Relaxed structures: La5YO9

One point defect at a time was put into La5YO9: O vacancy (site 5 of 9); O vacancy (site 9 of 9). The perfect cell has 30 atoms. Its lattice was held, and the atoms relaxed.

La5YO9 (Cm), relaxed in PBEsol (VASP):
{"group": "Cm", "cell": {"a": 20.065, "b": 3.872, "c": 5.993, "beta": 90.13}, "sites": [["La", "2a", 0.1084, 0, 0.2344], ["La", "2a", 0.2189, 0, 0.7515], ["La", "2a", 0.2791, 0.5, 0.2453], ["La", "2a", 0.3912, 0.5, 0.7577], ["La", "2a", 0.4468, 0, 0.2443], ["O", "2a", 0.0021, 0, 0.0111], ["O", "2a", 0.0569, 0.5, 0.3648], ["O", "2a", 0.1061, 0, 0.6509], ["O", "2a", 0.1595, 0.5, 0.9833], ["O", "2a", 0.2211, 0, 0.3496], ["O", "2a", 0.2776, 0.5, 0.6482], ["O", "2a", 0.3348, 0, 0.005], ["O", "2a", 0.3898, 0.5, 0.3596], ["O", "2a", 0.4499, 0, 0.6569], ["Y", "2a", 0.058, 0.5, 0.7376]]}

A neutral O vacancy (site 5 of 9) in La5YO9 (Cm), 30-atom cell, relaxed in PBEsol (VASP):
29
Lattice="-0.0066 -3.8718 5.9931 0.0066 -3.8718 -5.9931 10.0327 1.9359 -0.0109" pbc="T T T"
La 5.646 -1.935 -4.621
La 2.197 -3.869 -4.539
O 4.495 -3.834 -3.843
O 7.862 -1.935 -3.849
O 2.205 -3.868 -2.156
O 8.894 -3.869 -2.195
O 8.898 -0.003 -2.193
La 1.059 -5.804 -1.466
La 4.415 -3.92 -1.507
La 1.068 -1.939 -1.453
La 7.887 -1.935 -1.409
O 9.996 -1.941 -0.085
O 3.323 -5.804 0.016
O 3.315 -1.939 -0.01
O 6.853 -3.879 0.095
O 6.857 0.007 0.095
La 5.636 -1.937 1.426
La 2.19 -3.875 1.459
Y 8.86 -3.887 1.567
Y 8.856 0.015 1.566
O 0.999 -5.808 2.06
O 0.997 -1.935 2.063
O 7.911 -1.936 2.066
O 4.486 -3.91 2.156
O 2.195 -3.876 3.847
O 5.606 -1.937 3.843
La 4.407 -3.823 4.488
La 7.85 -1.937 4.556
O 9.958 -1.932 5.943

A neutral O vacancy (site 9 of 9) in La5YO9 (Cm), 30-atom cell, relaxed in PBEsol (VASP):
29
Lattice="-0.0066 -3.8718 5.9931 0.0066 -3.8718 -5.9931 10.0327 1.9359 -0.0109" pbc="T T T"
La 2.171 -3.905 -4.504
La 5.71 -1.929 -4.514
O 4.463 -3.844 -3.914
O 7.959 -1.923 -3.918
O 8.846 -3.883 -2.207
O 8.919 0.01 -2.191
O 2.215 -3.9 -2.114
O 5.643 -1.93 -2.116
La 0.997 -5.818 -1.472
La 4.461 -3.833 -1.511
La 1.084 -1.924 -1.457
La 7.878 -1.928 -1.41
O 9.958 -1.957 -0.046
O 3.321 -1.929 -0.036
O 6.844 -3.861 0.095
O 6.861 -0.01 0.101
La 2.166 -3.839 1.472
La 5.623 -1.942 1.48
Y 8.89 -3.853 1.562
Y 8.836 -0.019 1.552
O 1.035 -5.806 2.069
O 4.452 -3.898 2.076
O 7.876 -1.951 2.1
O 0.956 -1.939 2.057
O 2.213 -3.844 3.856
O 5.559 -1.941 3.891
La 4.444 -3.91 4.485
La 7.836 -1.945 4.578
O 9.986 -1.921 5.89
